Crystal record: Pt3Pd3Ag3AlIn2 (Cmm2)

This crystal was built from PtPdAgGa (P4mm) by replacing 66.7% of the Ga by In in an ordered pattern, then replacing Ga by Al.

How was it computed?
We optimised the atoms and lattice with plane-wave PBEsol, keeping the symmetry. For comparison we relaxed it with the hybrid HSE06 and the machine-learned potential PET-OMat-S.

Computing times, on virtual CPUs of a shared AMD EPYC server
Method | k-points | One run
PBEsol | 8×8×5 | 2.5 min on 1 CPU
r2SCAN | 8×8×5 | 2.4 min on 1 CPU
HSE06 | 8×8×5 | 74 s on 16 CPUs
PET-OMat-S | n/a | under 1 s on 1 CPU
One run is the wall time to compute the 12-atom cell from scratch, at fixed geometry with those k-points, plus any analysis of its bands, orbitals and charges, which differs between methods.

HSE06 tends to make a metal's bands too wide and its moments too large, so a GGA is often nearer to measurement. The density of states is a broadened average over interpolated bands, and can be 20% or more from the value at the Fermi level itself.

Where are the atoms?
The crystal is orthorhombic (Cmm2). Its primitive cell in extended XYZ format, in Å:
12
Lattice="2.9693 2.9693 0 -2.9602 5.9294 0 0 0 7.2254" pbc="T T T"
In 1.484 1.485 1.546
In -1.478 4.448 1.546
Al 1.488 4.451 1.629
Pd 2.911 3.028 7.08
Pd 0.003 2.966 7.113
Pd 0.064 5.874 7.08
Ag -1.465 7.403 5.21
Ag 1.488 4.451 5.211
Ag -1.49 4.459 5.21
Pt 2.923 3.016 3.302
Pt 0.003 2.966 3.27
Pt 0.053 5.886 3.302

What does the calculation predict?
Property | Method and value
Formation energy (eV/atom) | PBEsol gives −0.374, HSE06 gives −0.513, PET-OMat-S gives −0.375
Volume per atom (Å³) | PBEsol gives 15.89, HSE06 gives 16.37, PET-OMat-S gives 16.72
Bulk modulus (GPa) | PBEsol gives 164, PET-OMat-S gives 131
Density of states within 0.4 eV of E_F (states/eV per atom) | PBEsol gives 0.29, HSE06 gives 0.24
Shear modulus (GPa) | PBEsol gives 50, PET-OMat-S gives 42

It has no band gap in PBEsol. It has none in HSE06 either.

What is known of its stability?
At 0 K, PBEsol finds no imaginary vibration at the zone centre.